Crystal record: Ti6Mo2AlCo3 (Cmmm)

Ti6Mo2AlCo3 was modelled from Ti3MoAl2 (Cmmm) by replacing 75% of the Al by Co in an ordered pattern.

How was it computed?
r2SCAN: meta-GGA DFT (VASP), gave the structure
PBEsol: plane-wave DFT (VASP), relaxed for itself
PET-OMat-S: machine-learned potential, relaxed for itself

Computing times, on virtual CPUs of a shared Intel Xeon server
Method | k-points | One run
r2SCAN (VASP) | 8×8×5 | not given
PBEsol (VASP) | 8×8×5 | not given
PET-OMat-S | n/a | under 1 s on 1 CPU
PBEsol+DMFT (w2dynamics) | 8×6×8 | 25 min on 16 CPUs
One run is the wall time to compute the 12-atom cell from scratch, at fixed geometry with those k-points, plus any analysis of its bands, orbitals and charges, which differs between methods. DMFT's k-points and times are for primitive cells, which can have fewer atoms, and one run covers its bands and all the iterations of its loop.

r2SCAN tends to overstate a metal's moments. The spins were started parallel, and another order may lie lower.

Where are the atoms?
The crystal is orthorhombic (Cmmm). Its primitive cell in fractional coordinates:
a, b, c = 6.919, 6.919, 6.111 Å; α, β, γ = 90°, 90°, 143.17°
Co 0.5 0.5 0
Co 0.8392 0.1608 0.5
Co 0.1608 0.8392 0.5
Al 0.5 0.5 0.5
Ti 0 0 0.2416
Ti 0 0 0.7584
Ti 0.6703 0.3297 0.2496
Ti 0.3297 0.6703 0.7504
Ti 0.3297 0.6703 0.2496
Ti 0.6703 0.3297 0.7504
Mo 0.8364 0.1636 0
Mo 0.1636 0.8364 0

What is known of its stability?
At 0 K, PET-OMat-S finds no imaginary vibration at the zone centre. Its r2SCAN energy of mixing from Ti3MoAl2 and Ti3MoCo2 in the Cmmm structure is +46 meV/atom.

What does the calculation predict?
Method | Formation energy (eV/atom) | Spin moment per atom (μB) | Volume per atom (Å³) | Bulk modulus (GPa)
r2SCAN | −0.281 | 0.09 | 14.61 | n/a
PBEsol | −0.301 | 0.05 | 14.02 | n/a
PET-OMat-S | −0.287 | n/a | 14.56 | 151

It has no band gap in r2SCAN, and the states at the Fermi level are mainly Ti d and Co d. The force field EAM disagrees on the volume per atom, giving 15.66 Å³. Dynamical mean-field theory (PBEsol+DMFT in w2dynamics; U = 7.3 eV and J = 0.88 eV on Co d; U = 3.2 eV and J = 0.53 eV on Mo d; U = 3.7 eV and J = 0.57 eV on Ti d) describes the paramagnet at 600 K. Such results depend on U and J. The paramagnet is a Fermi liquid. It has a mass enhancement of 1.4 and no large unscreened d moment.